Cubic EuRhP from first principles

The starting structure is that of BaIrP (P213), with Ba replaced by Eu, and Ir replaced by Rh.

VASP relaxed the atoms and the lattice in PBE+U, with PBE PAW potentials (P, Rh_pv, Eu), a 520 eV cutoff, Gaussian smearing of 0.1 eV, U = 6 eV on Eu f and 4×4×4 k-points along the computed cell's own vectors. The spins are collinear and spin–orbit coupling is left out, so no moment has an orbital part. An atom's moment is the part within a sphere round it, so the atoms' moments needn't add up to the cell's. In a test, a search of spin orders like the one below ended with antiparallel spins for three in four known antiferromagnets, and with parallel ones for seven in eight ferromagnets.

Computing times, on virtual CPUs of a shared Intel Xeon server
Method | k-points | Work | Runs | Total CPU time
PBE+U (VASP) | 4×4×4 | 1 cell of 12 atoms, relaxed | 7 | 38 h
A total includes any relaxation, mostly from another method's geometry, and further runs for band edges, spin states, other properties or references, whose cells and meshes can differ.

The PBE+U formation energy is against the pure elements, each relaxed by the same method, and has no fitted corrections. In a test on known compounds, such values lay typically 0.05 eV per atom from measured enthalpies, and over 0.18 in one case of ten. It doesn't show whether the crystal is stable against other compounds.

The crystal is cubic, P213 (No. 198), with a = 6.320 Å. These and the sites are of the conventional cell, and the computed one has 12 atoms.

Element | Site | Position | Spin moment in PBE+U (μB)
P | 4a | 0.1662, 0.3338, 0.6662 | −0.02
Rh | 4a | 0.4088, 0.4088, 0.4088 | −0.06
Eu | 4a | 0.1162, 0.1162, 0.1162 | 6.72

Property | Method and value
Net spin moment of the 12-atom cell | PBE+U gives 28.00 μB
Formation energy | PBE+U gives −1.056 eV/atom
Volume | PBE+U gives 21.03 Å³ per atom

In PBE+U the state given has parallel spins, and no gap or one of under 0.1 eV. Its spins started with sizes of 7 μB on Eu. The crystal was first relaxed from a start with parallel spins, and one other pattern of signs was then tried at that geometry. The first state is the one given. The other had antiparallel spins that cancel, and lay 3 meV per atom of Eu above it. So small a difference leaves the true order open. The relaxation kept the symmetry of the atoms and their starting spins. Any distortions of under 0.02 Å were then averaged out.